Relaxed structures: Hf2MoSiC4

In Hf2MoSiC4, one C atom in 16 (next to 1 Hf and 3 Mo) was replaced by B or N. All runs used one cell of 32 atoms, in which the atoms and the lattice relaxed.

Hf2MoSiC4 (P3m1), relaxed in PBEsol (VASP):
{"group": "P3m1", "cell": {"a": 3.322, "c": 11.254}, "sites": [["C", "1a", 0, 0, 0.0103], ["C", "1a", 0, 0, 0.5183], ["C", "1b", "1/3", "2/3", 0.2444], ["C", "1c", "2/3", "1/3", 0.7371], ["Hf", "1b", "1/3", "2/3", 0.4398], ["Hf", "1c", "2/3", "1/3", 0.9314], ["Mo", "1a", 0, 0, 0.1843], ["Si", "1a", 0, 0, 0.6865]]}

B substituting for C (next to 1 Hf and 3 Mo) in Hf2MoSiC4 (P3m1), 1 in 16, relaxed in PBEsol (VASP):
{"group": "P3m1", "cell": {"a": 6.664, "c": 11.276}, "sites": [["B", "1a", 0, 0, 0.2374], ["C", "1b", "1/3", "2/3", 0.01], ["C", "1b", "1/3", "2/3", 0.5192], ["C", "1c", "2/3", "1/3", 0.7375], ["C", "3d", 0.0075, 0.5038, 0.2456], ["C", "3d", 0.1667, 0.3334, 0.7375], ["C", "3d", 0.332, 0.166, 0.0087], ["C", "3d", 0.3341, 0.1671, 0.5192], ["Hf", "1a", 0, 0, 0.4429], ["Hf", "1c", "2/3", "1/3", 0.931], ["Hf", "3d", 0.0005, 0.5002, 0.4409], ["Hf", "3d", 0.1671, 0.3342, 0.9315], ["Mo", "1b", "1/3", "2/3", 0.1837], ["Mo", "3d", 0.3497, 0.1748, 0.1827], ["Si", "1b", "1/3", "2/3", 0.6872], ["Si", "3d", 0.3336, 0.1668, 0.687]]}

N substituting for C (next to 1 Hf and 3 Mo) in Hf2MoSiC4 (P3m1), 1 in 16, relaxed in PBEsol (VASP):
{"group": "P3m1", "cell": {"a": 6.641, "c": 11.225}, "sites": [["C", "1b", "1/3", "2/3", 0.0101], ["C", "1b", "1/3", "2/3", 0.5183], ["C", "1c", "2/3", "1/3", 0.7364], ["C", "3d", 0.1665, 0.3331, 0.7369], ["C", "3d", 0.3317, 0.1659, 0.5173], ["C", "3d", 0.3337, 0.1669, 0.0113], ["C", "3d", 0.5014, 0.0027, 0.2438], ["Hf", "1a", 0, 0, 0.4365], ["Hf", "1c", "2/3", "1/3", 0.9316], ["Hf", "3d", 0.0004, 0.5002, 0.4394], ["Hf", "3d", 0.1666, 0.3332, 0.9319], ["Mo", "1b", "1/3", "2/3", 0.1846], ["Mo", "3d", 0.3301, 0.1651, 0.1851], ["N", "1a", 0, 0, 0.2479], ["Si", "1b", "1/3", "2/3", 0.6866], ["Si", "3d", 0.3328, 0.1664, 0.6862]]}
